Relaxed structures: Hf3Si3N8

One point defect at a time was put into Hf3Si3N8: N vacancy (site 4 of 4); Hf vacancy (site 1 of 2). The perfect cell has 28 atoms. Its lattice was held, and the atoms relaxed.

A neutral N vacancy (site 4 of 4) in Hf3Si3N8 (C2), 28-atom cell, spin-polarized, relaxed in r2SCAN (VASP) (doubtful: the result may have an error that comes from the set-up or the analysis):
27
Lattice="-3.5685 2.832 4.7697 3.6987 -2.9353 4.7726 4.5597 5.7454 0" pbc="T T T"
N 5.3 4.772 1.197
Hf 1.615 3.391 1.458
Hf 3.86 1.091 2.402
Hf 5.021 5.307 3.333
N 2.289 0.503 3.499
N 1.279 3.286 3.609
N 1.132 6.281 3.571
N 5.407 0.851 3.797
N -1.632 3.312 3.847
N 4.267 3.342 3.809
Si -0.118 2.389 4.273
Si 5.758 2.492 4.309
Si -3.142 3.276 4.819
Si 2.75 3.317 4.751
Si 2.531 0.301 5.182
Si 1.282 6.066 5.238
N 2.52 4.85 5.64
N 3.722 -0.961 5.707
N 1.009 -0.391 5.673
N -0.217 5.33 5.71
N 3.014 1.856 5.871
N 0.144 2.359 5.963
N 5.951 2.363 5.983
Hf -0.651 0.55 6.449
Hf 6.281 3.986 7.123
Hf 3.136 2.209 8.047
N 3.694 6 8.483

A neutral N vacancy (site 4 of 4) in Hf3Si3N8 (C2), 28-atom cell, spin-polarized, relaxed in PBEsol (VASP) (doubtful: the result may have an error that comes from the set-up or the analysis):
27
Lattice="-3.5558 2.822 4.7584 3.6824 -2.9225 4.7575 4.5592 5.7448 0" pbc="T T T"
Hf 1.615 3.386 1.442
Hf 3.869 1.099 2.392
Hf 5.021 5.306 3.332
N 2.272 0.526 3.47
N 1.265 3.311 3.591
N 1.133 6.301 3.558
N 5.388 0.848 3.812
N -1.631 3.293 3.823
N 4.254 3.342 3.785
Si -0.111 2.372 4.249
Si 5.743 2.501 4.308
Si 2.738 3.312 4.735
Si -3.131 3.258 4.815
Si 2.525 0.308 5.16
Si 1.291 6.057 5.227
N 0.985 -0.392 5.626
N 2.523 4.84 5.641
N 3.701 -0.958 5.707
N -0.211 5.303 5.679
N 3.024 1.855 5.857
N 0.169 2.351 5.946
N 5.964 2.373 5.991
N 1.764 7.589 5.969
Hf -0.666 0.561 6.436
Hf 6.263 4.028 7.098
Hf 3.143 2.2 8.032
N 3.686 6.013 8.463

A neutral Hf vacancy (site 1 of 2) in Hf3Si3N8 (C2), 28-atom cell, relaxed in r2SCAN (VASP):
27
Lattice="-3.5685 2.832 4.7697 3.6987 -2.9353 4.7726 4.5597 5.7454 0" pbc="T T T"
Si 0.338 0.437 0.013
Hf 1.809 3.315 1.475
N 2.65 0.053 3.164
Hf 5.067 5.161 3.245
N 0.958 6.28 3.483
N 1.344 3.09 3.711
N -1.736 3.402 3.778
N -0.599 1.006 3.851
N 4.292 3.445 3.936
N 5.203 0.9 4.166
Si -0.229 2.64 4.22
Si 5.723 2.489 4.396
Si 2.755 3.296 4.783
Si 2.742 0.3 5.164
Si 1.199 5.922 5.155
N 1.115 -0.24 5.541
N -0.259 5.112 5.515
N 2.536 4.844 5.608
N 3.775 -1.006 5.744
N 2.93 1.891 5.836
N 1.761 7.521 5.863
N 6.196 2.378 6.083
Hf 3.842 6.295 6.209
N -0.03 2.673 7.117
Hf 6.146 4.065 7.137
Hf 2.79 2.444 8.029
N 3.59 6.022 8.4

A neutral Hf vacancy (site 1 of 2) in Hf3Si3N8 (C2), 28-atom cell, relaxed in PBEsol (VASP):
27
Lattice="-3.5558 2.822 4.7584 3.6824 -2.9225 4.7575 4.5592 5.7448 0" pbc="T T T"
Si 0.322 0.422 0.021
Hf 1.83 3.287 1.505
N 2.673 -0.008 3.063
Hf 5.089 5.175 3.27
N 0.936 6.336 3.453
N 7.106 3.23 3.631
N 1.341 3.087 3.699
N -1.757 3.402 3.748
N -0.594 1.021 3.877
N 4.273 3.45 3.908
N 5.116 0.884 4.201
Si -0.24 2.686 4.298
Si 5.684 2.487 4.405
Si 2.745 3.299 4.773
Si 2.79 0.307 5.127
Si 1.204 5.926 5.122
N -0.255 5.049 5.439
N 1.135 -0.235 5.507
N 2.534 4.845 5.603
N 3.773 -1.017 5.768
N 2.93 1.899 5.836
N 1.783 7.507 5.855
N 6.203 2.361 6.09
Hf 3.843 6.295 6.185
N 0.019 2.693 7
Hf 6.174 4.092 7.117
Hf 2.756 2.458 7.995
